Computed properties of TiTaAl6 (Cmmm)

The starting structure is that of TaAl3 (I4/mmm), with 1/2 of the Ta replaced by Ti in one ordered arrangement.

We optimised the atoms and lattice with plane-wave PBEsol in VASP, keeping the symmetry. For comparison we relaxed it with the machine-learned potential PET-MAD-S 1.6.

Computing times, on virtual CPUs of a shared server
Method | k-points | One run
PBEsol (VASP) | 8×8×7 | 90 s on 1 CPU
LAK (VASP) | 8×8×7 | 2.4 min on 2 CPUs
PET-MAD-S 1.6 | n/a | under 1 s on 1 CPU
One run is the wall time to compute the 8-atom cell from scratch, at fixed geometry with those k-points, plus any analysis of its bands, orbitals and charges, which differs between methods.

The density of states is a broadened average over interpolated bands, and can be 20% or more from the value at the Fermi level itself. The k-mesh alone can make changes of about 3% in the density of states, so its trend here is hardly resolved.

Formation energy (eV/atom): PBEsol gives −0.372, PET-MAD-S 1.6 gives −0.408
Volume per atom (Å³): PBEsol gives 15.59, PET-MAD-S 1.6 gives 15.60
Bulk modulus (GPa): PET-MAD-S 1.6 gives 112
Density of states at E_F (states/eV per atom): PBEsol gives 0.29

It has no band gap in PBEsol, and the states at the Fermi level are mainly Ti d and Ta d. The force field EAM disagrees on the volume per atom, giving 16.78 Å³.

At 0 K, PET-MAD-S 1.6 finds no imaginary vibration in a supercell of 64 atoms.

The crystal is orthorhombic (Cmmm). Its primitive cell in JSON:
{"lattice_angstrom": [[-5.0561, 0.0, 0.0], [2.1714, -4.5661, 0.0], [0.0, 0.0, 5.4032]], "species": ["Al", "Al", "Al", "Al", "Al", "Al", "Ti", "Ta"], "fractional": [[0.5, 0.5, 0.0], [0.0, 0.5, 0.249], [0.5, 0.0, 0.249], [0.0, 0.0, 0.5], [0.5, 0.0, 0.751], [0.0, 0.5, 0.751], [0.0, 0.0, 0.0], [0.5, 0.5, 0.5]]}